Relaxed structures from a DFT study of W on B's site in BAs (F-43m)

They can include metastable forms and reference structures, such as a clean host or a free molecule. Learned potentials proposed many of the starting structures, and made any amorphous part.

A periodic cell (As27B26W, charge +3), relaxed in r2SCAN:
54
Lattice="-7.1767 0 7.1767 0 7.1767 7.1767 -7.1767 7.1767 0" pbc="T T T"
B -2.393 2.388 0.004
B -4.807 4.808 0.028
W -0.499 0.515 0.568
B -4.768 2.389 2.393
B -7.121 4.698 2.438
B -2.387 4.763 2.394
B -4.693 7.112 2.443
As -3.58 3.579 3.574
As -5.968 5.967 3.585
As -8.337 8.343 3.593
B -7.13 2.43 4.717
B -2.384 2.386 4.746
B -2.432 7.12 4.716
B -4.814 0.035 4.81
B -9.556 4.785 4.781
B -4.774 4.771 4.771
B -0.028 4.815 4.811
B -7.15 7.151 4.784
B -4.783 9.557 4.785
As -5.975 3.594 5.962
As -8.36 5.973 5.969
As -3.597 5.972 5.963
As -10.725 8.356 5.951
As -5.972 8.361 5.969
As -8.353 10.726 5.951
B -4.698 2.446 7.088
B -2.443 4.702 7.088
B -7.157 4.783 7.16
B -9.547 7.168 7.168
B -4.784 7.158 7.16
B -7.167 9.547 7.168
As -8.352 3.603 8.35
As -3.606 8.358 8.348
As -10.729 5.962 8.351
As -5.976 5.977 8.359
As -8.361 8.361 8.357
As -5.964 10.732 8.351
As -10.758 10.762 8.377
As -12.819 8.504 8.499
As -8.501 12.832 8.487
B -2.377 7.178 9.544
B -14.34 9.556 9.55
B -4.786 4.791 9.558
B -7.169 7.17 9.553
B -9.55 9.552 9.557
As -8.359 5.969 10.736
As -5.971 8.363 10.736
As -10.75 8.374 10.767
As -13.131 10.797 10.789
As -8.372 10.753 10.764
As -10.792 13.139 10.786
As -8.476 8.467 12.888
As -10.784 10.788 13.131
As -13.261 13.271 13.251

A periodic cell (As27B26W, charge +3, atomic moments summing to 1.5 μB), relaxed in r2SCAN:
54
Lattice="-7.1767 0 7.1767 0 7.1767 7.1767 -7.1767 7.1767 0" pbc="T T T"
B -2.407 0.026 2.416
B -4.776 2.404 2.398
B -7.155 4.771 2.416
As -3.583 3.597 3.591
As -5.977 5.999 3.59
As -8.356 8.38 3.591
B -7.135 2.428 4.8
B -2.404 2.38 4.756
B -9.556 4.799 4.796
B -4.799 4.778 4.752
B -11.927 7.218 4.795
B -7.168 7.189 4.784
As -5.959 3.616 5.995
As -8.361 5.995 5.995
As -3.727 5.961 6.012
W -1.127 6.052 6.027
As -10.745 8.393 5.993
As -5.975 8.379 5.993
As -8.394 10.627 6.009
B -9.566 2.424 7.206
B -4.762 2.418 7.163
B -11.929 4.783 7.2
B -7.163 4.806 7.178
B -9.552 7.192 7.178
B -4.792 7.215 7.21
B -7.142 9.564 7.209
B -9.629 11.908 7.194
As -8.356 3.608 8.386
As -10.755 5.999 8.38
As -5.97 5.995 8.385
As -13.143 8.41 8.368
As -8.361 8.382 8.385
As -3.579 8.388 8.39
As -5.968 10.777 8.389
As -10.778 10.751 8.452
As -8.378 13.156 8.505
B -9.588 4.773 9.532
B -7.13 7.225 9.549
B -7.167 2.41 9.569
B -4.78 4.824 9.594
B -11.957 7.187 9.559
B -9.53 9.572 9.595
As -8.362 5.987 10.6
As -10.771 8.409 10.777
As -5.964 8.391 10.793
As -13.12 10.757 10.777
As -8.361 10.774 10.805
As -10.756 13.17 10.801
B -7.158 4.792 11.902
B -9.567 7.177 11.905
B -11.944 9.584 11.992
As -10.743 10.782 13.179
As -8.235 8.514 13.313
As -13.019 13.263 13.275

A periodic cell (As27B26W, charge +1), relaxed in r2SCAN:
54
Lattice="-7.1767 0 7.1767 0 7.1767 7.1767 -7.1767 7.1767 0" pbc="T T T"
B -2.403 4.772 2.406
B -4.776 7.168 2.415
B -7.186 9.574 2.414
As -3.604 3.573 3.583
As -6.002 5.977 3.577
As -8.38 8.355 3.579
B -2.379 2.392 4.757
B -9.584 4.771 4.815
B -4.787 4.797 4.756
B -2.426 7.145 4.806
B -7.188 7.168 4.79
B -4.796 9.559 4.804
B -7.208 11.931 4.803
W -6.018 1.167 6.023
As -5.936 3.726 6.026
As -8.382 5.974 5.989
As -3.612 5.958 5.984
As -10.628 8.418 6.032
As -5.996 8.361 5.986
As -8.399 10.747 5.986
B -7.206 4.786 7.214
B -2.418 4.766 7.177
B -9.566 7.148 7.217
B -4.804 7.164 7.186
B -11.876 9.644 7.203
B -7.193 9.554 7.185
B -2.417 9.557 7.201
B -4.79 11.936 7.198
As -8.379 13.166 8.322
As -8.388 3.57 8.381
As -10.782 5.965 8.382
As -5.996 5.969 8.382
As -8.389 8.361 8.382
As -3.604 8.36 8.379
As -5.997 10.755 8.377
As -13.154 8.375 8.468
As -10.744 10.793 8.455
B -7.23 7.128 9.548
B -4.784 9.572 9.538
B -2.403 7.164 9.565
B -9.569 9.54 9.606
B -11.993 11.966 9.609
B -7.197 11.957 9.56
As -6.01 8.35 10.579
As -8.396 5.961 10.787
As -10.77 8.362 10.796
As -13.172 10.759 10.795
As -8.386 10.771 10.784
As -10.767 13.146 10.788
B -4.851 7.16 11.908
B -7.194 9.508 11.894
As -10.777 10.748 13.174
As -8.504 8.204 13.332
As -13.307 13.027 13.313

A periodic cell (As27B26W, charge -1), relaxed in r2SCAN:
54
Lattice="-7.1767 0 7.1767 0 7.1767 7.1767 -7.1767 7.1767 0" pbc="T T T"
B -2.406 4.769 2.408
B -4.778 7.172 2.423
B -7.181 9.567 2.417
As -3.604 3.575 3.59
As -5.991 5.97 3.587
As -8.388 8.366 3.586
B -4.78 4.804 4.775
B -7.189 7.169 4.796
B -2.416 7.16 4.806
B -9.556 9.575 4.779
B -4.795 9.56 4.802
B -7.194 11.936 4.8
W -6.044 1.152 6.01
As -5.972 3.731 5.996
As -8.384 5.97 5.995
As -3.599 5.961 5.985
As -10.628 8.386 6.006
As -5.993 8.365 5.99
As -8.397 10.761 5.986
B -7.208 4.795 7.213
B -9.559 7.148 7.212
B -4.8 7.167 7.191
B -11.915 9.618 7.193
B -7.191 9.561 7.19
B -2.415 9.558 7.181
B -4.788 11.939 7.181
B -9.584 11.952 7.198
As -8.373 13.189 8.334
As -8.384 3.567 8.377
As -10.782 5.97 8.378
As -5.999 5.968 8.384
As -8.388 8.359 8.385
As -3.597 8.37 8.382
As -10.775 10.761 8.421
As -5.99 10.765 8.38
As -13.228 8.292 8.477
B -7.22 7.139 9.559
B -9.576 9.549 9.6
B -4.786 9.571 9.553
B -11.986 11.956 9.601
B -7.203 11.962 9.57
B -9.582 14.339 9.578
As -6.006 8.348 10.61
As -8.391 5.966 10.785
As -10.768 8.357 10.789
As -13.178 10.756 10.786
As -8.377 10.755 10.778
As -10.779 13.156 10.78
B -4.816 7.142 11.929
B -7.176 9.573 11.929
B -9.582 11.949 11.982
As -10.771 10.753 13.172
As -8.498 8.195 13.323
As -13.266 13.036 13.253

A periodic cell (As27B26W, charge -1, atomic moments summing to 1.3 μB), relaxed in r2SCAN:
54
Lattice="-7.1767 0 7.1767 0 7.1767 7.1767 -7.1767 7.1767 0" pbc="T T T"
B -2.409 4.767 2.405
B -4.785 7.17 2.422
B -7.184 9.564 2.419
As -3.609 3.568 3.592
As -5.996 5.97 3.585
As -8.385 8.359 3.585
B -9.584 4.773 4.812
B -4.787 4.793 4.78
B -7.187 7.168 4.798
B -2.426 7.152 4.8
B -9.563 9.566 4.78
B -4.796 9.559 4.804
B -7.202 11.927 4.798
W -6.017 1.159 6.005
As -5.957 3.705 6.02
As -8.385 5.971 5.995
As -3.6 5.959 5.988
As -10.649 8.402 6.027
As -5.993 8.362 5.992
As -8.398 10.757 5.988
B -7.203 4.787 7.215
B -9.567 7.153 7.216
B -4.798 7.163 7.191
B -7.192 9.559 7.19
B -2.419 9.555 7.189
B -4.795 11.934 7.188
B -9.574 11.96 7.205
B -11.892 9.633 7.263
As -8.349 13.19 8.326
As -8.386 3.562 8.38
As -10.79 5.968 8.38
As -5.996 5.967 8.385
As -8.39 8.361 8.385
As -3.595 8.361 8.385
As -10.741 10.794 8.426
As -5.996 10.762 8.384
As -13.138 8.389 8.47
B -7.225 7.133 9.553
B -9.573 9.554 9.604
B -4.793 9.563 9.552
B -11.98 11.96 9.605
B -7.207 11.963 9.571
B -9.573 14.328 9.575
As -6.02 8.344 10.614
As -8.396 5.959 10.781
As -10.772 8.355 10.787
As -13.177 10.756 10.785
As -8.379 10.768 10.778
As -10.77 13.155 10.782
B -4.851 7.084 11.914
B -7.274 9.511 11.912
As -8.493 8.285 13.226
As -10.776 10.753 13.177
As -13.243 13.033 13.222

A periodic cell (As27B26W, charge -3), relaxed in r2SCAN:
54
Lattice="-7.1767 0 7.1767 0 7.1767 7.1767 -7.1767 7.1767 0" pbc="T T T"
B -2.41 4.77 2.406
B -4.797 7.171 2.423
B -7.183 9.555 2.42
As -3.609 3.569 3.597
As -5.992 5.964 3.586
As -8.391 8.363 3.586
B -4.787 4.791 4.794
B -7.189 7.166 4.799
B -2.424 7.163 4.805
B -9.565 9.567 4.794
B -4.797 9.559 4.803
B -7.197 11.926 4.801
W -6.009 1.159 5.99
As -5.984 3.693 5.983
As -8.389 5.968 6.002
As -3.592 5.959 5.987
As -10.665 8.384 5.991
As -5.994 8.362 5.996
As -8.398 10.762 5.986
B -7.197 4.784 7.21
B -9.574 7.163 7.206
B -4.796 7.162 7.195
B -7.194 9.561 7.194
B -2.42 9.553 7.187
B -4.8 11.933 7.184
B -9.559 11.973 7.216
B -11.922 9.614 7.3
As -8.321 13.216 8.316
As -8.383 3.559 8.381
As -10.796 5.973 8.378
As -5.999 5.965 8.391
As -8.391 8.357 8.39
As -3.591 8.363 8.392
As -10.742 10.792 8.392
As -5.993 10.766 8.391
As -13.119 8.412 8.479
B -7.213 7.145 9.57
B -9.582 9.559 9.598
B -4.798 9.557 9.567
B -11.97 11.953 9.598
B -7.219 11.965 9.578
B -9.567 14.315 9.58
As -6.011 8.341 10.658
As -8.394 5.963 10.782
As -10.775 8.347 10.78
As -8.372 10.75 10.778
As -13.185 10.756 10.777
As -10.776 13.162 10.779
B -12.022 14.208 11.929
B -7.305 9.537 11.954
B -9.582 11.947 11.983
As -8.491 8.321 13.187
As -10.775 10.754 13.182
As -13.205 13.031 13.167

A periodic cell (As27B26W, charge -2, atomic moments summing to 0.7 μB), relaxed in r2SCAN:
54
Lattice="-7.1767 0 7.1767 0 7.1767 7.1767 -7.1767 7.1767 0" pbc="T T T"
B -2.412 4.765 2.392
B -4.791 7.176 2.409
B -7.18 9.561 2.409
As -3.608 3.57 3.592
As -5.986 5.97 3.589
As -8.385 8.368 3.59
B -9.582 4.775 4.814
B -4.772 4.797 4.792
B -2.432 7.142 4.799
B -7.186 7.169 4.797
B -9.558 9.584 4.791
B -4.797 9.558 4.802
B -7.211 11.923 4.799
W -6.017 1.178 5.961
As -8.383 5.972 5.996
As -3.591 5.955 5.994
As -5.992 8.363 5.995
As -10.664 8.47 6.044
As -8.4 10.766 5.995
As -5.875 3.694 6.056
B -7.186 4.777 7.197
B -9.579 7.171 7.197
B -4.796 7.162 7.194
B -7.194 9.56 7.193
B -2.422 9.554 7.178
B -4.797 11.93 7.177
B -9.557 11.976 7.231
B -11.86 9.673 7.281
As -8.382 3.559 8.365
As -10.793 5.972 8.366
As -5.999 5.959 8.384
As -13.149 8.385 8.444
As -8.396 8.358 8.384
As -3.591 8.361 8.39
As -5.995 10.766 8.388
As -8.326 13.215 8.357
As -10.72 10.807 8.464
B -7.231 7.123 9.544
B -9.561 9.56 9.622
B -4.797 9.559 9.56
B -11.971 11.97 9.62
B -7.205 11.963 9.588
B -9.574 14.328 9.593
As -6.032 8.329 10.612
As -8.402 5.952 10.772
As -10.772 8.35 10.784
As -13.182 10.759 10.783
As -8.36 10.757 10.795
As -10.78 13.175 10.797
B -4.932 7.013 11.901
B -7.357 9.416 11.887
As -8.506 8.289 13.189
As -10.775 10.753 13.178
As -13.234 13.022 13.184

A periodic cell (As27B26W, atomic moments summing to 0.7 μB), relaxed in r2SCAN:
54
Lattice="-7.1767 0 7.1767 0 7.1767 7.1767 -7.1767 7.1767 0" pbc="T T T"
B -0.014 2.401 2.416
B -2.41 4.774 2.404
B -4.788 7.175 2.412
As -3.608 3.576 3.585
As -5.998 5.975 3.583
As -8.386 8.362 3.583
B -2.381 2.399 4.766
B -9.587 4.777 4.809
B -4.785 4.801 4.769
B -7.19 7.171 4.793
B -2.43 7.159 4.794
B -4.799 9.565 4.801
B -7.206 11.942 4.803
W -6.026 1.15 6.015
As -5.946 3.726 6.025
As -8.388 5.977 5.99
As -3.604 5.965 5.983
As -10.637 8.411 6.019
As -5.995 8.366 5.986
As -8.398 10.755 5.984
B -7.211 4.795 7.211
B -9.57 7.153 7.213
B -4.801 7.169 7.185
B -11.894 9.648 7.201
B -7.193 9.558 7.186
B -2.423 9.568 7.185
B -4.799 11.944 7.186
B -9.583 11.954 7.186
As -8.357 13.161 8.337
As -8.391 3.573 8.375
As -10.789 5.971 8.377
As -5.999 5.973 8.378
As -8.393 8.363 8.38
As -3.597 8.366 8.377
As -10.755 10.785 8.44
As -5.994 10.759 8.378
As -13.198 8.346 8.463
B -7.23 7.134 9.546
B -4.787 9.572 9.544
B -4.815 4.79 9.602
B -9.574 9.551 9.604
B -7.197 11.954 9.572
B -9.574 14.342 9.565
As -6.017 8.35 10.591
As -8.398 5.968 10.782
As -10.78 8.362 10.785
As -13.178 10.764 10.79
As -8.383 10.768 10.781
As -10.774 13.153 10.779
B -4.829 7.171 11.9
B -7.243 9.505 11.91
As -10.784 10.761 13.172
As -8.506 8.271 13.251
As -13.315 13.042 13.305

A periodic cell (As27B26W, charge +2, atomic moments summing to 0.7 μB), relaxed in r2SCAN:
54
Lattice="-7.1767 0 7.1767 0 7.1767 7.1767 -7.1767 7.1767 0" pbc="T T T"
B -2.418 2.389 0.031
B -4.787 4.76 0.031
B -4.768 2.41 2.362
B -0.02 2.397 2.419
B -2.397 4.78 2.408
B -4.779 7.157 2.419
As -3.595 3.583 3.587
As -6.003 5.974 3.587
As -8.381 8.353 3.587
B -2.373 2.401 4.756
B -9.588 4.769 4.822
B -4.777 4.803 4.758
B -2.426 7.143 4.802
B -7.187 7.168 4.794
B -4.797 9.557 4.804
B -7.21 11.931 4.803
W -6.04 1.144 6.032
As -5.961 3.732 6
As -8.382 5.974 5.989
As -3.611 5.963 5.99
As -10.623 8.392 6.002
As -5.995 8.361 5.987
As -8.393 10.745 5.991
B -7.211 4.791 7.217
B -2.419 4.761 7.172
B -9.563 7.143 7.218
B -4.803 7.167 7.185
B -11.907 9.613 7.183
B -7.189 9.553 7.185
As -8.387 3.575 8.386
As -10.778 5.967 8.387
As -5.993 5.972 8.38
As -8.385 8.362 8.379
As -3.603 8.356 8.378
As -10.757 10.778 8.444
As -6.001 10.752 8.38
As -8.391 13.14 8.364
As -13.181 8.349 8.494
B -4.825 4.779 9.598
B -7.217 7.14 9.555
B -2.407 7.169 9.573
B -9.579 9.53 9.596
B -7.19 11.948 9.574
As -5.992 8.368 10.594
As -8.387 5.968 10.788
As -10.778 8.36 10.794
As -13.173 10.753 10.795
As -8.408 10.772 10.774
As -10.764 13.125 10.775
B -4.796 7.182 11.909
B -7.183 9.557 11.899
As -10.785 10.746 13.176
As -8.506 8.252 13.287
As -13.277 13.027 13.289

A periodic cell (As64B63W, charge +1), relaxed in r2SCAN:
128
Lattice="-9.5689 0 9.5689 0 9.5689 9.5689 -9.5689 9.5689 0" pbc="T T T"
B -2.42 2.4 0.019
B -2.396 0.011 2.394
B -4.788 2.404 2.39
B -0.018 2.396 2.41
B -7.17 4.8 2.377
B -2.394 4.788 2.393
B -9.572 7.2 2.378
B -7.169 9.557 2.404
As -3.59 3.596 3.588
As -5.979 5.992 3.582
As -8.373 8.367 3.593
As -10.782 10.774 3.601
B -7.15 2.43 4.742
B -4.773 0.01 4.772
B -2.389 2.404 4.785
B -9.556 4.791 4.777
B -4.78 4.797 4.779
B -11.952 7.178 4.777
B -7.17 7.188 4.779
B -9.567 9.575 4.779
As -5.978 3.608 5.975
As -8.371 6.008 5.962
As -3.584 5.991 5.979
As -10.759 8.379 5.974
As -5.978 8.38 5.978
As -13.138 10.77 5.967
As -8.37 10.769 5.976
As -10.759 13.165 5.979
B -4.742 2.432 7.147
B -7.151 4.845 7.147
B -9.61 2.481 7.24
B -11.951 4.775 7.181
B -2.376 4.801 7.171
B -14.326 7.151 7.18
B -9.566 7.186 7.175
B -4.779 7.187 7.172
B -11.952 9.571 7.172
B -7.173 9.574 7.172
B -2.407 9.562 7.167
B -9.562 11.965 7.172
As -15.387 10.718 8.299
W -8.381 1.19 8.373
As -8.381 3.803 8.394
As -10.778 6.002 8.369
As -5.964 6.006 8.369
As -13.135 8.363 8.364
As -8.369 8.382 8.368
As -3.592 8.37 8.369
As -10.756 10.77 8.366
As -5.976 10.769 8.37
As -13.132 13.179 8.368
As -8.368 13.163 8.368
As -10.758 15.564 8.373
B -7.218 2.498 9.579
B -14.347 4.782 9.564
B -9.613 4.844 9.611
B -4.777 4.791 9.555
B -16.722 7.166 9.56
B -11.961 7.178 9.57
B -7.176 7.185 9.565
B -2.374 7.205 9.567
B -14.322 9.54 9.577
B -9.565 9.57 9.565
B -4.78 9.575 9.566
B -11.95 11.964 9.56
B -7.172 11.965 9.562
B -9.56 14.364 9.56
As -10.775 3.588 10.77
As -13.156 5.982 10.761
As -8.372 6.002 10.777
As -15.548 8.375 10.76
As -10.76 8.373 10.759
As -5.976 8.38 10.757
As -13.138 10.766 10.759
As -8.367 10.77 10.755
As -3.605 10.775 10.782
As -15.526 13.153 10.772
As -10.756 13.166 10.755
As -5.98 13.165 10.759
As -13.142 15.561 10.757
As -8.375 15.562 10.761
As -10.747 18.005 10.753
As -18.057 10.647 10.87
B -9.561 11.964 11.949
B -7.183 4.776 11.951
B -14.348 7.179 11.955
B -9.57 7.177 11.96
B -4.779 7.179 11.95
B -11.954 9.561 11.953
B -7.174 9.571 11.952
B -14.342 11.943 11.961
B -11.953 14.357 11.952
As -8.366 8.36 13.134
As -10.759 10.766 13.138
As -5.969 10.771 13.139
As -13.146 13.154 13.149
As -8.371 13.179 13.132
As -15.536 15.535 13.138
As -10.758 15.558 13.143
As -13.149 17.939 13.148
As -10.763 5.983 13.155
As -13.153 8.376 13.153
As -15.547 10.762 13.157
As -17.938 13.155 13.157
B -9.566 4.781 14.344
B -11.956 7.178 14.35
B -7.177 7.155 14.329
B -9.578 9.537 14.319
B -14.35 9.569 14.347
B -11.956 11.945 14.346
B -16.742 11.958 14.347
B -14.346 14.344 14.345
As -8.289 10.702 15.378
As -10.762 8.377 15.549
As -13.159 10.763 15.543
As -15.543 13.152 15.542
As -10.765 13.155 15.529
As -17.932 15.534 15.532
As -13.136 15.533 15.535
As -15.489 17.874 15.497
B -16.641 19.109 16.628
B -9.56 7.167 16.72
B -14.348 11.958 16.741
B -16.738 14.348 16.736
As -13.159 13.157 17.938
As -15.535 15.535 17.932
As -17.92 17.863 17.922
As -10.882 10.661 18.055

A periodic cell (As64B63W, charge +1), relaxed in r2SCAN:
128
Lattice="-9.5689 0 9.5689 0 9.5689 9.5689 -9.5689 9.5689 0" pbc="T T T"
B -7.17 7.164 0.004
B -4.778 2.393 2.383
B -7.17 4.79 2.38
B -7.168 9.563 2.4
As -3.582 3.59 3.577
As -5.977 5.987 3.576
As -8.375 8.367 3.586
As -10.765 10.761 3.584
B -7.15 2.427 4.73
B -4.774 0.008 4.775
B -2.379 2.399 4.77
B -9.557 4.789 4.778
B -4.775 4.794 4.767
B -11.953 7.179 4.78
B -7.168 7.188 4.771
B -9.561 9.573 4.777
As -5.974 3.601 5.958
As -8.369 6.005 5.957
As -3.584 5.984 5.972
As -10.757 8.379 5.974
As -5.977 8.377 5.975
As -13.133 10.768 5.959
As -8.368 10.767 5.977
As -10.758 13.159 5.974
B -4.741 2.428 7.132
B -7.147 4.832 7.131
B -11.956 4.784 7.187
B -2.383 4.79 7.164
B -14.336 7.164 7.19
B -9.562 7.184 7.172
B -4.779 7.182 7.167
B -0.008 7.163 7.161
B -11.952 9.574 7.171
B -7.17 9.573 7.171
B -2.418 9.555 7.158
B -9.562 11.964 7.171
W -8.392 1.18 8.386
As -8.311 3.771 8.416
As -10.766 5.998 8.368
As -5.964 5.999 8.366
As -13.139 8.371 8.368
As -8.367 8.38 8.367
As -3.593 8.361 8.369
As -15.4 10.804 8.37
As -10.756 10.769 8.367
As -5.976 10.767 8.369
As -13.136 13.173 8.366
As -8.369 13.159 8.369
As -10.771 15.545 8.37
B -7.105 2.5 9.561
B -14.353 4.787 9.565
B -9.588 4.824 9.597
B -4.774 4.792 9.557
B -11.956 7.182 9.571
B -7.173 7.183 9.563
B -14.33 9.555 9.582
B -9.564 9.571 9.564
B -4.778 9.571 9.562
B -11.953 11.963 9.561
B -7.171 11.963 9.562
B -2.418 11.973 9.579
B -9.564 14.357 9.561
B -11.951 16.752 9.568
As -10.732 17.956 10.734
As -10.765 3.586 10.76
As -13.155 5.983 10.759
As -8.367 6 10.774
As -15.553 8.374 10.758
As -10.759 8.376 10.76
As -5.974 8.378 10.757
As -17.975 10.725 10.845
As -13.141 10.768 10.766
As -8.367 10.768 10.756
As -3.592 10.763 10.773
As -15.503 13.186 10.807
As -10.759 13.16 10.757
As -5.977 13.157 10.76
As -8.374 15.545 10.77
As -13.145 15.557 10.763
B -11.944 19.13 11.944
B -9.569 2.403 11.968
B -11.956 4.787 11.954
B -7.182 4.792 11.968
B -14.349 7.181 11.953
B -9.569 7.175 11.956
B -4.779 7.181 11.955
B -11.961 9.565 11.952
B -7.174 9.57 11.951
B -14.335 11.948 11.975
B -9.564 11.962 11.95
B -11.954 14.354 11.956
B -9.574 16.749 11.953
As -8.371 8.359 13.134
As -10.774 10.765 13.134
As -5.966 10.768 13.136
As -8.37 13.175 13.133
As -13.144 17.943 13.147
As -10.762 5.981 13.151
As -13.157 8.375 13.151
As -15.544 10.766 13.163
As -17.936 13.162 13.163
As -13.141 13.162 13.164
As -15.537 15.555 13.159
As -10.761 15.553 13.152
B -9.566 4.787 14.347
B -11.96 7.177 14.344
B -9.602 9.531 14.297
B -14.352 9.57 14.346
B -7.182 7.175 14.351
B -11.953 11.95 14.356
B -16.741 11.963 14.352
B -14.348 14.352 14.355
As -8.335 10.715 15.348
As -10.77 8.371 15.543
As -13.164 10.764 15.541
As -15.545 13.158 15.549
As -10.761 13.172 15.545
As -17.938 15.543 15.544
As -13.145 15.547 15.548
As -15.509 17.912 15.539
B -7.161 9.567 16.625
B -14.349 11.961 16.743
B -9.633 11.955 16.738
B -16.742 14.354 16.742
As -13.163 13.163 17.941
As -15.546 15.543 17.94
As -10.894 10.696 18.005
As -18.009 17.849 18.005

A periodic cell (As64B63W, charge -1), relaxed in r2SCAN:
128
Lattice="-9.5689 0 9.5689 0 9.5689 9.5689 -9.5689 9.5689 0" pbc="T T T"
B -4.785 2.401 2.384
B -9.566 11.973 2.409
As -3.584 3.592 3.582
As -5.98 5.988 3.581
As -8.37 8.37 3.58
As -10.775 10.771 3.586
B -7.145 2.42 4.738
B -4.775 0.007 4.774
B -2.384 2.399 4.78
B -9.564 4.792 4.777
B -4.779 4.794 4.776
B -11.955 7.181 4.777
B -7.178 7.189 4.774
B -9.565 9.576 4.774
As -5.972 3.597 5.97
As -8.365 5.997 5.963
As -3.584 5.987 5.978
As -10.758 8.379 5.973
As -5.979 8.376 5.974
As -13.142 10.773 5.964
As -8.369 10.77 5.973
As -10.76 13.165 5.976
B -4.745 2.421 7.147
B -9.522 2.461 7.101
B -7.144 4.832 7.146
B -11.961 4.787 7.182
B -2.382 4.794 7.175
B -14.345 7.176 7.177
B -9.565 7.182 7.172
B -4.783 7.186 7.171
B -11.956 9.575 7.172
B -7.173 9.575 7.171
B -2.403 9.562 7.175
B -9.563 11.968 7.171
W -8.416 1.179 8.394
As -8.367 3.762 8.371
As -10.77 5.993 8.373
As -5.964 5.996 8.364
As -13.142 8.366 8.372
As -8.368 8.378 8.367
As -3.595 8.361 8.367
As -15.382 10.764 8.376
As -10.759 10.77 8.367
As -5.976 10.769 8.368
As -13.142 13.174 8.364
As -8.369 13.166 8.368
As -10.77 15.559 8.368
B -9.591 4.824 9.592
B -4.778 4.792 9.563
B -11.957 7.18 9.565
B -7.174 7.182 9.564
B -2.385 7.194 9.577
B -14.314 9.545 9.592
B -9.566 9.573 9.565
B -4.78 9.575 9.564
B -16.685 12.009 9.564
B -11.956 11.966 9.563
B -7.173 11.968 9.562
B -2.405 11.961 9.575
B -9.564 14.367 9.562
As -10.739 18.02 10.704
As -10.757 3.581 10.76
As -13.153 5.981 10.761
As -8.373 5.993 10.772
As -15.55 8.376 10.759
As -10.762 8.375 10.762
As -5.976 8.378 10.759
As -13.143 10.765 10.771
As -8.369 10.77 10.758
As -3.597 10.771 10.778
As -15.537 13.168 10.772
As -10.758 13.166 10.757
As -5.979 13.165 10.76
As -13.147 15.559 10.757
As -8.371 15.563 10.765
As -18.029 10.677 10.861
B -7.179 14.367 11.948
B -9.581 16.777 11.933
B -11.952 4.785 11.953
B -7.178 4.79 11.963
B -14.352 7.183 11.954
B -9.566 7.18 11.957
B -4.779 7.182 11.956
B -16.73 9.571 11.973
B -11.957 9.572 11.957
B -7.174 9.574 11.955
B -2.391 9.564 11.954
B -14.347 11.959 11.963
B -9.565 11.966 11.955
B -11.955 14.361 11.956
As -8.373 8.365 13.142
As -10.771 10.763 13.142
As -5.964 10.773 13.14
As -8.365 13.174 13.14
As -10.755 15.566 13.141
As -13.149 17.949 13.149
As -10.76 5.981 13.155
As -13.154 8.375 13.155
As -15.541 10.762 13.158
As -17.941 13.161 13.158
As -13.15 13.16 13.153
As -15.545 15.553 13.153
B -7.176 7.176 14.347
B -9.593 9.544 14.311
B -16.739 11.964 14.347
B -11.962 11.955 14.349
B -19.127 14.355 14.349
B -14.348 14.356 14.35
B -11.954 7.183 14.352
B -14.348 9.576 14.354
As -8.37 10.76 15.374
As -15.543 13.159 15.546
As -10.773 13.162 15.542
As -17.941 15.546 15.541
As -13.15 15.552 15.546
As -15.531 17.94 15.532
As -10.758 8.375 15.553
As -13.152 10.76 15.551
B -14.346 11.964 16.742
B -16.739 14.358 16.74
B -19.133 16.728 16.728
B -16.701 19.117 16.696
As -13.152 13.154 17.944
As -15.538 15.546 17.941
As -17.988 17.846 17.983
As -10.863 10.605 18.098
B -14.346 14.352 19.128
B -16.728 16.732 19.131
